Lu4Y2O9 (R3)

This crystal was built from La4Y2O9 (R3; itself made from La2O3 by substitution) by replacing La by Lu.

PBEsol: plane-wave DFT, gave the structure
HSE06: hybrid DFT, at the PBEsol geometry
MACE-MPA-0: machine-learned potential, relaxed for itself
r2SCAN: meta-GGA DFT, at the PBEsol geometry

Computing times, on virtual CPUs of a shared Intel Xeon (Granite Rapids) server
Method | k-points | One run
PBEsol | 6×6×6 | 3.5 min on 2 CPUs
r2SCAN | 6×6×6 | 3.4 min on 1 CPU
HSE06 | 4×4×4 | 3.6 min on 4 CPUs
MACE-MPA-0 | n/a | under 1 s on 1 CPU
One run is the wall time to compute the 15-atom cell from scratch, at fixed geometry with those k-points, plus any analysis of its bands, orbitals and charges, which differs between methods.

In r2SCAN, the conduction edge lies off the points of symmetry and was only roughly located, which at times puts the electron mass 10% or more off.

{"space_group": "R3 (No. 146, hexagonal axes)", "abc_angstrom": [6.205, 6.205, 17.205], "angles": [90, 90, 120], "sites": [["O", "3a", 0, 0, 0.4495], ["O", "9b", 0.0037, 0.3368, 0.2142], ["O", "9b", 0.3328, 0.3373, 0.3331], ["O", "3a", 0, 0, 0.7846], ["O", "3a", 0, 0, 0.1158], ["Y", "3a", 0, 0, 0.9194], ["Y", "3a", 0, 0, 0.252], ["Lu", "3a", 0, 0, 0.5838], ["Lu", "9b", 0.3354, 0.0015, 0.0844]]}

Y has 7 O at 2.18 to 2.50 Å; Lu has 7 O at 2.14 to 2.56 Å.

At 0 K, MACE-MPA-0 finds no imaginary vibration at the zone centre.

Property | Method and value
Band gap (eV) | PBEsol gives 4.07, HSE06 gives 5.83, r2SCAN gives 4.78
Formation energy (eV/atom) | PBEsol gives −3.563, MACE-MPA-0 gives −3.726
Volume per atom (Å³) | PBEsol gives 12.75, MACE-MPA-0 gives 13.08
Bulk modulus (GPa) | MACE-MPA-0 gives 159
Harmonic-mean electron mass (m_e) | PBEsol gives 0.441, r2SCAN gives 0.809
Harmonic-mean hole mass (m_e) | PBEsol gives 0.87, r2SCAN gives 0.96

In PBEsol the gap is direct; the valence edge is mainly O p.